Relaxed structures: Y2CoAgBi2

Biaxial strain was applied to Y2CoAgBi2 in the (0001) plane. Positive strain is tensile. Indices refer to the conventional cell of the ordered crystal (R3m). On the cubic axes of the simpler crystal in which Co and Ag aren't told apart, (0001) is of the type {111}. The atoms and the rest of the lattice relaxed, so that the only stress is the imposed one.

Y2CoAgBi2 (R3m), -2% biaxial strain in the (0001) plane, relaxed in PBEsol (VASP):
{"group": "R3m", "cell": {"a": 4.552, "c": 23.082}, "sites": [["Ag", "3a", 0, 0, 0.1248], ["Bi", "3a", 0, 0, 0.5068], ["Bi", "3a", 0, 0, 0.9942], ["Co", "3a", 0, 0, 0.628], ["Y", "3a", 0, 0, 0.2549], ["Y", "3a", 0, 0, 0.7413]]}

Y2CoAgBi2 (R3m), -1% biaxial strain in the (0001) plane, relaxed in PBEsol (VASP):
{"group": "R3m", "cell": {"a": 4.598, "c": 22.88}, "sites": [["Ag", "3a", 0, 0, 0.1246], ["Bi", "3a", 0, 0, 0.5065], ["Bi", "3a", 0, 0, 0.9939], ["Co", "3a", 0, 0, 0.628], ["Y", "3a", 0, 0, 0.2553], ["Y", "3a", 0, 0, 0.7416]]}

Y2CoAgBi2 (R3m), +1% biaxial strain in the (0001) plane, relaxed in PBEsol (VASP):
{"group": "R3m", "cell": {"a": 4.691, "c": 22.515}, "sites": [["Ag", "3a", 0, 0, 0.8757], ["Bi", "3a", 0, 0, 0.0066], ["Bi", "3a", 0, 0, 0.4941], ["Co", "3a", 0, 0, 0.3722], ["Y", "3a", 0, 0, 0.2577], ["Y", "3a", 0, 0, 0.7438]]}

Y2CoAgBi2 (R3m), +2% biaxial strain in the (0001) plane, relaxed in PBEsol (VASP):
{"group": "R3m", "cell": {"a": 4.737, "c": 22.346}, "sites": [["Ag", "3a", 0, 0, 0.8758], ["Bi", "3a", 0, 0, 0.007], ["Bi", "3a", 0, 0, 0.4944], ["Co", "3a", 0, 0, 0.3722], ["Y", "3a", 0, 0, 0.2574], ["Y", "3a", 0, 0, 0.7432]]}

Y2CoAgBi2 (R3m), +2% biaxial strain in the (0001) plane, other dimensions held, relaxed in PBEsol (VASP):
{"group": "R3m", "cell": {"a": 4.737, "c": 22.693}, "sites": [["Ag", "3a", 0, 0, 0.8757], ["Bi", "3a", 0, 0, 0.0067], ["Bi", "3a", 0, 0, 0.494], ["Co", "3a", 0, 0, 0.372], ["Y", "3a", 0, 0, 0.258], ["Y", "3a", 0, 0, 0.7435]]}
